Computed properties of In5H9 (I4mm)

In5H9 was derived from B5H9 (I4mm) by replacing B by In.

rev-vdW-DF2: plane-wave DFT (VASP), gave the structure
MN15-L: meta-GGA DFT (VASP), at the rev-vdW-DF2 geometry

Computing times, on virtual CPUs of a shared Intel Xeon server
Method | k-points | One run
rev-vdW-DF2 (VASP) | 6×6×6 | 3.9 min on 2 CPUs
MN15-L (VASP) | 6×6×6 | 18 min on 4 CPUs
HSE06+D3(BJ) (VASP) | 3×3×3 | 5.6 min on 8 CPUs
One run is the wall time to compute the 14-atom cell from scratch, at fixed geometry with those k-points, plus any analysis of its bands, orbitals and charges, which differs between methods.

An atom moved by 1.3 Å as the cell relaxed, so its bonds may not be those that it was built with. The cell's proportions changed by 50% as it relaxed. A machine-learned potential finds that this structure, once disturbed, distorts and gains at least 139 meV per atom. Relaxed with rev-vdW-DF2 (Quantum ESPRESSO) in place of rev-vdW-DF2 (VASP), this cell has proportions that differ by 3%, so its geometry is uncertain. Optical values are for the mean permittivity over polarisations, from direct transitions, broadened by 0.1 eV or more, and lack excitons, local fields and phonons. They have a k-mesh of their own (10×10×10), which can leave them a few per cent off. Free electrons have Gaussian fillings of 0.2 eV here, and an assumed damping of 0.1 eV. In tests on known metals, the reflectance of orange or red light was typically 5 points off, but up to 30 in coloured ones such as copper and gold. MN15-L is a nonseparable meta-GGA of the Minnesota family, fitted mostly to molecules.

Formation energy (eV/atom): rev-vdW-DF2 gives 0.416
Volume per atom (Å³): rev-vdW-DF2 gives 16.60
Reflectance at 589 nm (%): rev-vdW-DF2 gives 41.0, MN15-L gives 44.3
Refractive index at 589 nm: rev-vdW-DF2 gives 1.93, MN15-L gives 1.70

It has no band gap in rev-vdW-DF2, and the states at the Fermi level are mainly In p. r2SCAN+D3(BJ) in the program VASP has no result, as its relaxation didn't settle in 14 steps.

In rev-vdW-DF2 it is unstable against its elements.

The crystal is tetragonal (I4mm). Its primitive cell in POSCAR format:
In5H9
1.0
-4.9128 4.9128 2.4073
4.9128 -4.9128 2.4073
4.9128 4.9128 -2.4073
H In
9 5
Direct
0.543 0.543 0
0.7872 0.7872 0.3448
0.4424 0.7872 0
0.4424 0.4424 0.6552
0.7872 0.4424 0
0.2296 0.7728 0.4568
0.7728 0.2296 0.4568
0.3159 0.7728 0.5432
0.7728 0.3159 0.5432
0.1782 0.1782 0
0.052 0.8093 0.2426
0.8093 0.052 0.2426
0.5667 0.8093 0.7574
0.8093 0.5667 0.7574